Relaxed structures: TiTaSi4

The Ti and Ta atoms of TiTaSi4 were arranged in different patterns on the sites that they share. All patterns used one cell of 12 atoms with 4 of these sites, and the atoms and the lattice relaxed.

TiTaSi4 (P21/m), P21/m order with 67% unlike pairs, relaxed in LDA (VASP):
{"group": "P2_1/m", "cell": {"a": 6.992, "b": 3.557, "c": 7.019, "beta": 104.49}, "sites": [["Si", "2e", 0.1188, 0.75, 0.5356], ["Si", "2e", 0.1189, 0.75, 0.0242], ["Si", "2e", 0.4957, 0.75, 0.8768], ["Si", "2e", 0.4976, 0.25, 0.6275], ["Ta", "2e", 0.2098, 0.25, 0.3024], ["Ti", "2e", 0.2107, 0.25, 0.8032]]}

TiTaSi4 (P21/m), P21/m order with 33% unlike pairs, relaxed in LDA (VASP):
{"group": "P2_1/m", "cell": {"a": 6.997, "b": 3.555, "c": 7.019, "beta": 104.56}, "sites": [["Si", "2e", 0.003, 0.75, 0.1289], ["Si", "2e", 0.0047, 0.25, 0.3788], ["Si", "2e", 0.3796, 0.25, 0.2262], ["Si", "2e", 0.3834, 0.25, 0.7149], ["Ta", "2e", 0.2883, 0.75, 0.9461], ["Ti", "2e", 0.2911, 0.75, 0.4493]]}

TiTaSi4 (Pm), relaxed in LDA (VASP):
{"group": "Pm", "cell": {"a": 3.504, "b": 3.555, "c": 6.992, "beta": 104.51}, "sites": [["Si", "1a", 0.2664, 0, 0.5094], ["Si", "1a", 0.9475, 0, 0.8712], ["Si", "1b", 0.0661, 0.5, 0.1086], ["Si", "1b", 0.766, 0.5, 0.508], ["Ta", "1a", 0.6188, 0, 0.2141], ["Ti", "1b", 0.4087, 0.5, 0.7936]]}
